Relaxed structures: BiOBr

One point defect at a time was put into BiOBr: Br vacancy; Bi vacancy; O interstitial. The perfect cell has 24 atoms. Its lattice was held, and the atoms relaxed.

BiOBr (P4/nmm), relaxed in LDA (CP2K):
{"group": "P4/nmm", "origin": 2, "cell": {"a": 3.916, "c": 7.837}, "sites": [["Bi", "2c", 0.25, 0.25, 0.1599], ["Br", "2c", 0.25, 0.25, 0.6474], ["O", "2a", 0.25, 0.75, 0]]}

A neutral Br vacancy in BiOBr (P4/nmm), 24-atom cell, spin-polarized, relaxed in LDA (CP2K):
{"group": "I4mm", "cell": {"a": 7.832, "c": 15.674}, "sites": [["Bi", "2a", 0, 0, 0.0782], ["Bi", "2a", 0, 0, 0.5793], ["Bi", "4b", 0, 0.5, 0.0802], ["Bi", "8c", 0.2494, 0.2494, 0.9204], ["Br", "2a", 0, 0, 0.8239], ["Br", "4b", 0, 0.5, 0.3232], ["Br", "8c", 0.2452, 0.2452, 0.1773], ["O", "8d", 0, 0.2484, 0.5001], ["O", "8d", 0, 0.251, 0.9982]]}

A neutral Bi vacancy in BiOBr (P4/nmm), 24-atom cell, relaxed in LDA (CP2K):
{"group": "I4mm", "cell": {"a": 7.832, "c": 15.674}, "sites": [["Bi", "2a", 0, 0, 0.166], ["Bi", "4b", 0, 0.5, 0.1713], ["Bi", "8c", 0.2466, 0.2466, 0.8243], ["Br", "2a", 0, 0, 0.4324], ["Br", "2a", 0, 0, 0.9229], ["Br", "4b", 0, 0.5, 0.4361], ["Br", "8c", 0.2472, 0.2472, 0.0717], ["O", "8d", 0, 0.2414, 0.2459], ["O", "8d", 0, 0.2756, 0.7559]]}

A neutral O interstitial in BiOBr (P4/nmm), 24-atom cell, relaxed in r2SCAN+D3(BJ) (VASP):
25
Lattice="0 7.8458 0 -7.8458 0 0 3.9229 3.9229 8.1649" pbc="T T T"
O -5.905 1.926 0.012
O -1.982 1.916 0.004
O -3.956 3.834 0.041
O -0.04 3.863 0.043
O -3.977 7.804 0.04
O -0.024 7.817 0.014
O -5.928 5.837 0.057
O -2.009 5.782 0.099
Bi -5.923 3.903 1.245
Bi -1.988 7.831 1.247
Bi -1.995 3.847 1.303
Bi -5.928 7.773 1.27
Br -3.924 1.866 2.822
Br -0.025 1.912 2.842
Br -3.963 5.87 2.814
Br -0.079 5.877 2.798
Br 2.237 4.302 4.775
Br -1.938 3.859 5.386
Br -1.985 7.76 5.403
Br 1.934 7.842 5.4
O 1.876 3.288 6.251
Bi -4.053 9.804 6.939
Bi -0.01 9.804 6.93
Bi -3.916 5.9 6.955
Bi -0.05 5.873 6.965

A neutral O interstitial in BiOBr (P4/nmm), 24-atom cell, relaxed in rev-vdW-DF2 (VASP):
25
Lattice="0 7.8891 0 -7.8891 0 0 3.9446 3.9446 8.17" pbc="T T T"
O -5.937 1.936 0.016
O -1.994 1.926 0.001
O -3.978 3.857 0.039
O -0.044 3.888 0.046
O -4 7.848 0.043
O -0.026 7.863 0.015
O -2.026 5.816 0.107
O -5.963 5.872 0.054
Bi -5.959 3.924 1.255
Bi -2.008 3.865 1.316
Bi -5.964 7.818 1.284
Bi -1.997 7.874 1.254
Br -3.947 1.874 2.836
Br -3.992 5.901 2.835
Br -0.086 5.907 2.818
Br -0.021 1.928 2.862
Br 2.295 4.337 4.754
Br -1.952 3.881 5.377
Br -2 7.807 5.393
Br 1.942 7.878 5.387
O 1.884 3.3 6.24
Bi -3.936 5.932 6.95
Bi -4.077 9.855 6.935
Bi -0.011 9.854 6.923
Bi -0.049 5.899 6.959

A neutral O interstitial in BiOBr (P4/nmm), 24-atom cell, relaxed in LDA (CP2K):
25
Lattice="0 7.8323 0 -7.8323 0 0 3.9161 3.9161 7.8369" pbc="T T T"
O -5.89 1.923 0.015
O -3.947 3.828 0.036
O -5.92 5.828 0.047
O -3.974 7.794 0.031
O -0.022 7.808 0.006
O -0.042 3.858 0.052
O -2.012 5.762 0.11
Bi -5.914 3.886 1.237
Bi -1.981 7.814 1.223
Bi -1.992 3.836 1.312
Bi -5.917 7.764 1.271
Br -3.935 1.869 2.792
Br -0.007 1.921 2.815
Br -3.945 5.884 2.76
Br -0.087 5.87 2.759
Br 2.248 4.329 4.564
Br -1.961 3.861 5.093
Br -1.982 7.76 5.102
Br 1.928 7.808 5.108
O 1.877 3.23 5.993
Bi -3.903 5.895 6.623
Bi -0.046 5.864 6.624
Bi -4.035 9.776 6.61
Bi -0.019 9.775 6.599
O 1.937 5.83 7.831
